Relaxed structures: CaAl2Te4

In CaAl2Te4, a fraction x of the Al atoms was replaced by Ga. Every composition used one cell of 14 atoms with 4 of these sites, and the atoms and the lattice relaxed.

Ca2Al3GaTe8 (Pm), relaxed in PBEsol:
{"group": "Pm", "cell": {"a": 6.547, "b": 11.294, "c": 6.553, "beta": 118.68}, "sites": [["Al", "1a", 0.2599, 0, 0.7394], ["Al", "1b", 0.2606, 0.5, 0.7413], ["Al", "1b", 0.7373, 0.5, 0.2569], ["Ca", "2c", 0.9994, 0.2498, 0.9992], ["Ga", "1a", 0.7418, 0, 0.2641], ["Te", "1a", 0.303, 0, 0.1639], ["Te", "1a", 0.6989, 0, 0.8382], ["Te", "1b", 0.1631, 0.5, 0.3034], ["Te", "1b", 0.8346, 0.5, 0.6946], ["Te", "2c", 0.0022, 0.1809, 0.5011], ["Te", "2c", 0.4989, 0.3188, 0.9989]]}

CaAlGaTe4 (Ama2), relaxed in PBEsol:
{"group": "Ama2", "cell": {"a": 11.291, "b": 11.256, "c": 6.676}, "sites": [["Al", "4b", 0.25, 0.2396, 0.4983], ["Ca", "4a", 0, 0, 0.9986], ["Ga", "4b", 0.25, 0.2611, 0.0022], ["Te", "4b", 0.25, 0.0695, 0.7673], ["Te", "4b", 0.25, 0.4305, 0.7326], ["Te", "8c", 0.0686, 0.2496, 0.2505]]}

Ca2AlGa3Te8 (Pm), relaxed in PBEsol:
{"group": "Pm", "cell": {"a": 6.533, "b": 11.286, "c": 6.54, "beta": 118.65}, "sites": [["Al", "1a", 0.2612, 0, 0.7406], ["Ca", "2c", 0.0008, 0.2501, 0.0006], ["Ga", "1a", 0.7354, 0, 0.2577], ["Ga", "1b", 0.2607, 0.5, 0.7378], ["Ga", "1b", 0.7413, 0.5, 0.2645], ["Te", "1a", 0.1625, 0, 0.3013], ["Te", "1a", 0.8353, 0, 0.6967], ["Te", "1b", 0.3009, 0.5, 0.1633], ["Te", "1b", 0.701, 0.5, 0.8389], ["Te", "2c", 0.0013, 0.3184, 0.5012], ["Te", "2c", 0.4987, 0.1819, 0.9978]]}
